Relaxed structures: Si2CGe

One point defect at a time was put into strained Si2CGe: Ge-on-C antisite; Ge-on-Si antisite (4-fold site); C-on-Ge antisite. The perfect cell has 28 atoms. Its lattice was held, and the atoms relaxed.

Si2CGe (R3m), under +0.5% of biaxial strain in the (0001) plane (on the ordered crystal's own axes), relaxed in PBE (VASP):
{"group": "R3m", "cell": {"a": 3.476, "c": 17.812}, "sites": [["C", "3a", 0, 0, 0.5009], ["Ge", "3a", 0, 0, 0.0033], ["Si", "3a", 0, 0, 0.1375], ["Si", "3a", 0, 0, 0.6084]]}

A neutral Ge-on-C antisite in Si2CGe (R3m), under +0.5% of biaxial strain in the (0001) plane (on the ordered crystal's own axes), 28-atom cell, relaxed in PBE (VASP):
{"group": "R3", "cell": {"a": 9.195, "c": 17.812}, "sites": [["C", "9b", 0.044, 0.2273, 0.4547], ["C", "9b", 0.1428, 0.7036, 0.7834], ["Ge", "3a", 0, 0, 0.2888], ["Ge", "3a", 0, 0, 0.7869], ["Ge", "9b", 0.0534, 0.2533, 0.9576], ["Ge", "9b", 0.1391, 0.717, 0.2877], ["Si", "3a", 0, 0, 0.4242], ["Si", "3a", 0, 0, 0.9166], ["Si", "9b", 0.0437, 0.2399, 0.0895], ["Si", "9b", 0.0494, 0.2368, 0.5617], ["Si", "9b", 0.113, 0.7223, 0.4197], ["Si", "9b", 0.1446, 0.7118, 0.8901]]}

A neutral Ge-on-Si antisite (4-fold site) in Si2CGe (R3m), under +0.5% of biaxial strain in the (0001) plane (on the ordered crystal's own axes), 28-atom cell, relaxed in PBE (VASP):
{"group": "R3", "cell": {"a": 9.195, "c": 17.812}, "sites": [["C", "3a", 0, 0, 0.6405], ["C", "9b", 0.048, 0.2385, 0.3106], ["C", "9b", 0.1431, 0.7151, 0.6435], ["Ge", "3a", 0, 0, 0.1461], ["Ge", "3a", 0, 0, 0.7537], ["Ge", "9b", 0.0497, 0.2462, 0.8141], ["Ge", "9b", 0.1417, 0.713, 0.1459], ["Si", "3a", 0, 0, 0.2804], ["Si", "9b", 0.0465, 0.2367, 0.4178], ["Si", "9b", 0.048, 0.2389, 0.9474], ["Si", "9b", 0.1423, 0.7127, 0.7507], ["Si", "9b", 0.1434, 0.714, 0.2797]]}

A neutral C-on-Ge antisite in Si2CGe (R3m), under +0.5% of biaxial strain in the (0001) plane (on the ordered crystal's own axes), 28-atom cell, relaxed in PBE (VASP):
{"group": "R3", "cell": {"a": 9.195, "c": 17.812}, "sites": [["C", "3a", 0, 0, 0.5027], ["C", "3a", 0, 0, 0.9948], ["C", "9b", 0.0478, 0.2368, 0.1634], ["C", "9b", 0.1481, 0.7116, 0.5067], ["Ge", "9b", 0.0532, 0.2443, 0.6683], ["Ge", "9b", 0.1458, 0.7228, 0.0028], ["Si", "3a", 0, 0, 0.1196], ["Si", "3a", 0, 0, 0.61], ["Si", "9b", 0.0448, 0.2347, 0.804], ["Si", "9b", 0.0565, 0.239, 0.2726], ["Si", "9b", 0.1416, 0.7121, 0.1389], ["Si", "9b", 0.1667, 0.7055, 0.6177]]}
